Relaxed structures: Na2Cu2TeO6

A uniaxial stress strained Na2Cu2TeO6 along [001]. Positive strain is tensile. The atoms and the rest of the lattice relaxed, so that the only stress is the imposed one.

Na2Cu2TeO6 (C2/m), +0.5% uniaxial strain along [001], spin-polarized, relaxed in PBEsol:
{"group": "C2/m", "cell": {"a": 5.803, "b": 8.645, "c": 6.016, "beta": 114.81}, "sites": [["Cu", "4h", 0, 0.335, 0.5], ["Na", "4g", 0, 0.1854, 0], ["O", "4i", 0.2464, 0, 0.3433], ["O", "8j", 0.1868, 0.1654, 0.7158], ["Te", "2c", 0, 0, 0.5]]}

Na2Cu2TeO6 (C2/m), +1% uniaxial strain along [001], spin-polarized, relaxed in PBEsol:
{"group": "C2/m", "cell": {"a": 5.806, "b": 8.643, "c": 6.045, "beta": 115.0}, "sites": [["Cu", "4h", 0, 0.3349, 0.5], ["Na", "4g", 0, 0.1852, 0], ["O", "4i", 0.2461, 0, 0.3441], ["O", "8j", 0.1869, 0.1654, 0.7156], ["Te", "2c", 0, 0, 0.5]]}

Na2Cu2TeO6 (C2/m), +1.5% uniaxial strain along [001], spin-polarized, relaxed in PBEsol:
{"group": "C2/m", "cell": {"a": 5.809, "b": 8.64, "c": 6.075, "beta": 115.19}, "sites": [["Cu", "4h", 0, 0.3349, 0.5], ["Na", "4g", 0, 0.185, 0], ["O", "4i", 0.2458, 0, 0.3449], ["O", "8j", 0.187, 0.1654, 0.7153], ["Te", "2c", 0, 0, 0.5]]}

Na2Cu2TeO6 (C2/m), +1.5% uniaxial strain along [001], other dimensions held, spin-polarized, relaxed in PBEsol:
{"group": "C2/m", "cell": {"a": 5.815, "b": 8.648, "c": 6.075, "beta": 114.96}, "sites": [["Cu", "4h", 0, 0.3349, 0.5], ["Na", "4g", 0, 0.1857, 0], ["O", "4i", 0.2466, 0, 0.3455], ["O", "8j", 0.1859, 0.1654, 0.7149], ["Te", "2c", 0, 0, 0.5]]}
